Orthorhombic La3TaS7 from first principles

This crystal was derived from La3TaO7 (Cmcm) by replacing O by S.

Structure relaxed by r2SCAN in the program VASP. Also run on that structure: the hybrid HSE06 (VASP). Relaxed separately: PBEsol (VASP).

Computing times, on virtual CPUs of a shared Intel Xeon server
Method | k-points | One run
r2SCAN (VASP) | 3×3×2 | not given
r2SCAN (GPAW) | 3×3×2 | 81 min on 8 CPUs
PBEsol (VASP) | 3×3×2 | not given
r2SCAN+rVV10 (VASP) | 3×3×2 | not given
TASK (VASP) | 3×3×2 | not given
N12-SX (VASP) | 2×2×1 | not given
HSE06 (VASP) | 2×2×1 | not given
One run is the wall time to compute the 22-atom cell from scratch, at fixed geometry with those k-points, plus any analysis of its bands, orbitals and charges, which differs between methods.

A machine-learned potential finds that this structure, once disturbed, distorts and gains at least 6 meV per atom. The formation energy's elemental references include the S8 molecule.

Band gap (eV): r2SCAN gives 1.48, HSE06 gives 2.05, PBEsol gives 0.87
Formation energy (eV/atom): r2SCAN gives −2.058, PBEsol gives −1.806
Volume per atom (Å³): r2SCAN gives 24.35, PBEsol gives 22.85
Harmonic-mean electron mass (m_e): PBEsol gives 0.384

In r2SCAN the gap is nearly direct; the valence edge is mainly S p; the conduction edge is mainly Ta d.

At 0 K, the machine-learned potential SevenNet-l3i5 finds it unstable, with imaginary vibration at the zone centre (down to 40i cm⁻¹).

The crystal is orthorhombic (Cmcm). Its primitive cell in POSCAR format:
La3TaS7
1.0
6.737 -4.3285 0
6.737 4.3285 0
0 0 9.1837
S La Ta
14 6 2
Direct
0.591 0.409 0.25
0.409 0.591 0.75
0.0864 0.1702 0.25
0.9136 0.8298 0.75
0.1702 0.0864 0.75
0.8298 0.9136 0.25
0.8185 0.439 0.552
0.1815 0.561 0.448
0.1815 0.561 0.052
0.8185 0.439 0.948
0.439 0.8185 0.448
0.561 0.1815 0.552
0.561 0.1815 0.948
0.439 0.8185 0.052
0 0 0
0 0 0.5
0.8759 0.5497 0.25
0.1241 0.4503 0.75
0.5497 0.8759 0.75
0.4503 0.1241 0.25
0.5 0.5 0
0.5 0.5 0.5